Relaxed structures: CaRh2GaSi

In CaRh2GaSi, one Ga atom in 6 was replaced by Cu, Zn or Tl. All runs used one cell of 30 atoms, in which the atoms and the lattice relaxed.

Cu substituting for Ga in CaRh2GaSi (P4/nmm), 1 in 6, relaxed in r2SCAN:
{"group": "C222", "cell": {"a": 5.834, "b": 17.504, "c": 9.996}, "sites": [["Ca", "4k", 0.25, 0.25, 0.2493], ["Ca", "8l", 0.2489, 0.0828, 0.7509], ["Cu", "2d", 0, 0, 0.5], ["Ga", "2c", 0, 0.5, 0.5], ["Ga", "4h", 0, 0.1635, 0.5], ["Ga", "4h", 0, 0.3336, 0.5], ["Rh", "2a", 0, 0, 0], ["Rh", "2b", 0, 0.5, 0], ["Rh", "4g", 0, 0.1669, 0], ["Rh", "4g", 0, 0.3331, 0], ["Rh", "4k", 0.25, 0.25, 0.6422], ["Rh", "8l", 0.2468, 0.4167, 0.3551], ["Si", "4k", 0.25, 0.25, 0.8789], ["Si", "8l", 0.2493, 0.4165, 0.1206]]}

Cu substituting for Ga in CaRh2GaSi (P4/nmm), 1 in 6, relaxed in PBEsol (doubtful: it relaxed to a cell whose proportions differ from the given one's by over 8%):
{"group": "C222", "cell": {"a": 5.793, "b": 17.38, "c": 9.988}, "sites": [["Ca", "4k", 0.25, 0.25, 0.2492], ["Ca", "8l", 0.2487, 0.0827, 0.7511], ["Cu", "2d", 0, 0, 0.5], ["Ga", "2c", 0, 0.5, 0.5], ["Ga", "4h", 0, 0.1632, 0.5], ["Ga", "4h", 0, 0.3337, 0.5], ["Rh", "2a", 0, 0, 0], ["Rh", "2b", 0, 0.5, 0], ["Rh", "4g", 0, 0.1669, 0], ["Rh", "4g", 0, 0.333, 0], ["Rh", "4k", 0.25, 0.25, 0.6423], ["Rh", "8l", 0.2468, 0.4168, 0.3546], ["Si", "4k", 0.25, 0.25, 0.878], ["Si", "8l", 0.2493, 0.4164, 0.1211]]}

Zn substituting for Ga in CaRh2GaSi (P4/nmm), 1 in 6, relaxed in r2SCAN:
{"group": "C222", "cell": {"a": 5.838, "b": 17.528, "c": 10.017}, "sites": [["Ca", "4k", 0.25, 0.25, 0.2482], ["Ca", "8l", 0.2492, 0.0832, 0.752], ["Ga", "2c", 0, 0.5, 0.5], ["Ga", "4h", 0, 0.1651, 0.5], ["Ga", "4h", 0, 0.3332, 0.5], ["Rh", "2a", 0, 0, 0], ["Rh", "2b", 0, 0.5, 0], ["Rh", "4g", 0, 0.1668, 0], ["Rh", "4g", 0, 0.3332, 0], ["Rh", "4k", 0.25, 0.25, 0.6434], ["Rh", "8l", 0.2465, 0.4161, 0.3548], ["Si", "4k", 0.25, 0.25, 0.8792], ["Si", "8l", 0.2498, 0.4166, 0.1202], ["Zn", "2d", 0, 0, 0.5]]}

Zn substituting for Ga in CaRh2GaSi (P4/nmm), 1 in 6, relaxed in PBEsol (doubtful: it relaxed to a cell whose proportions differ from the given one's by over 8%):
{"group": "C222", "cell": {"a": 5.799, "b": 17.408, "c": 10.006}, "sites": [["Ca", "4k", 0.25, 0.25, 0.248], ["Ca", "8l", 0.249, 0.0831, 0.7522], ["Ga", "2c", 0, 0.5, 0.5], ["Ga", "4h", 0, 0.1649, 0.5], ["Ga", "4h", 0, 0.3332, 0.5], ["Rh", "2a", 0, 0, 0], ["Rh", "2b", 0, 0.5, 0], ["Rh", "4g", 0, 0.1668, 0], ["Rh", "4g", 0, 0.3332, 0], ["Rh", "4k", 0.25, 0.25, 0.6435], ["Rh", "8l", 0.2464, 0.4161, 0.3544], ["Si", "4k", 0.25, 0.25, 0.8784], ["Si", "8l", 0.2497, 0.4165, 0.1207], ["Zn", "2d", 0, 0, 0.5]]}

Tl substituting for Ga in CaRh2GaSi (P4/nmm), 1 in 6, relaxed in r2SCAN:
{"group": "C222", "cell": {"a": 5.871, "b": 17.62, "c": 10.094}, "sites": [["Ca", "4k", 0.25, 0.25, 0.2445], ["Ca", "8l", 0.2474, 0.0837, 0.7551], ["Ga", "2c", 0, 0.5, 0.5], ["Ga", "4h", 0, 0.1687, 0.5], ["Ga", "4h", 0, 0.3302, 0.5], ["Rh", "2a", 0, 0, 0], ["Rh", "2b", 0, 0.5, 0], ["Rh", "4g", 0, 0.1667, 0], ["Rh", "4g", 0, 0.333, 0], ["Rh", "4k", 0.25, 0.25, 0.6466], ["Rh", "8l", 0.2331, 0.4111, 0.3494], ["Si", "4k", 0.25, 0.25, 0.881], ["Si", "8l", 0.2489, 0.4164, 0.1183], ["Tl", "2d", 0, 0, 0.5]]}

Tl substituting for Ga in CaRh2GaSi (P4/nmm), 1 in 6, relaxed in PBEsol (doubtful: it relaxed to a cell whose proportions differ from the given one's by over 8%):
{"group": "C222", "cell": {"a": 5.83, "b": 17.499, "c": 10.082}, "sites": [["Ca", "4k", 0.25, 0.25, 0.2442], ["Ca", "8l", 0.2469, 0.0835, 0.7553], ["Ga", "2c", 0, 0.5, 0.5], ["Ga", "4h", 0, 0.1683, 0.5], ["Ga", "4h", 0, 0.3301, 0.5], ["Rh", "2a", 0, 0, 0], ["Rh", "2b", 0, 0.5, 0], ["Rh", "4g", 0, 0.1668, 0], ["Rh", "4g", 0, 0.333, 0], ["Rh", "4k", 0.25, 0.25, 0.6468], ["Rh", "8l", 0.2327, 0.411, 0.3493], ["Si", "4k", 0.25, 0.25, 0.8802], ["Si", "8l", 0.2489, 0.4164, 0.1188], ["Tl", "2d", 0, 0, 0.5]]}
